Orthorhombic Ti6Cu2RuZn3 from first principles

This crystal was built from Ti2RuZn (P4/mmm) by replacing 66.7% of the Ru by Cu in an ordered pattern.

The DFT code relaxed the cell in r2SCAN, with the DFT code's soft PAW datasets, plane waves to 500 eV, Gaussian smearing of 0.1 eV. A copy was also relaxed with PBEsol and the machine-learned potential PET-OMat-S.

Computing times, on virtual CPUs of a shared AMD EPYC server
Method | k-points | One run
r2SCAN | 7×5×7 | 97 s on 1 CPU
PBEsol | 7×5×7 | 52 s on 1 CPU
PET-OMat-S | n/a | under 1 s on 1 CPU
One run is the wall time to compute the 12-atom cell from scratch, at fixed geometry with those k-points, plus any analysis of its bands, orbitals and charges, which differs between methods.

The density of states is a broadened average over interpolated bands, and can be 20% or more from the value at the Fermi level itself.

The crystal is orthorhombic (Cmmm). Its primitive cell in extended XYZ format, in Å:
12
Lattice="0 -3.0845 -3.0845 -6.2302 0 0 0 6.1569 -3.0724" pbc="T T T"
Ti -4.724 0.016 -0.016
Ti -4.724 3.061 -3.061
Ti -4.729 -0.004 -3.08
Ti -1.506 0.016 -0.016
Ti -1.506 3.061 -3.061
Ti -1.501 -0.004 -3.08
Zn -3.115 4.602 -4.602
Zn -3.115 1.546 -4.631
Zn -3.115 1.538 -1.538
Cu 0 4.583 -4.583
Cu 0 1.565 -4.65
Ru 0 1.538 -1.538

At 0 K, r2SCAN finds no imaginary vibration at the zone centre. Its r2SCAN energy of mixing from Ti2RuZn and Ti2CuZn in the P4/mmm structure is +16 meV/atom.

Property | r2SCAN | PBEsol | PET-OMat-S
Formation energy (eV/atom) | −0.262 | −0.244 | −0.239
Volume per atom (Å³) | 14.78 | 14.48 | 15.08
Bulk modulus (GPa) | n/a | 145 | 126
Density of states within 0.4 eV of E_F (states/eV per atom) | 0.83 | 0.87 | n/a
Shear modulus (GPa) | n/a | 43 | 44
Debye temperature from elasticity (K) | n/a | 348 | 352

It has no band gap in r2SCAN, and the states at the Fermi level are mainly Ti d.